Computed properties of NbWMo2S8 (Pmm2)

The starting structure is that of MoS2 (P6_3/mmc), with 1/4 of the Mo replaced by W and 1/4 of the Mo replaced by Nb in one ordered arrangement.

How was it computed?
Structure relaxed by PBE+D3(BJ) in the program VASP.

Computing times, on virtual CPUs of a shared server
Method | k-points | One run
PBE+D3(BJ) (VASP) | 10×3×6 | not given
r2SCAN (Quantum ESPRESSO) | 10×3×6 | 10 min on 8 CPUs
One run is the wall time to compute the 12-atom cell from scratch, at fixed geometry with those k-points, plus any analysis of its bands, orbitals and charges, which differs between methods.

The density of states is a broadened average over interpolated bands, and can be 20% or more from the value at the Fermi level itself. The formation energy's elemental references include the S8 molecule. The k-mesh alone can make changes of about 3% in the density of states, so its trend here is hardly resolved.

Where are the atoms?
Orthorhombic, Pmm2 (No. 25), with a = 3.189 Å, b = 11.945 Å, c = 5.530 Å
S 2h (1/2, 0.3704, 0.833), 2g (0, 0.1334, 0.662), 2g (0, 0.3704, 0.333), 2h (1/2, 0.1305, 0.171)
Nb 1c (1/2, 0, 0.829)
Mo 1b (0, 1/2, 2/3), 1d (1/2, 1/2, 0.167)
W 1a (0, 0, 0.337)

What does the calculation predict?
Method | Formation energy (eV/atom) | Volume per atom (Å³) | Density of states within 0.4 eV of E_F (states/eV per atom)
PBE+D3(BJ) | −1.026 | 17.56 | 0.23

It has no band gap in PBE+D3(BJ), and the states at the Fermi level are mainly Nb d, W d and S p.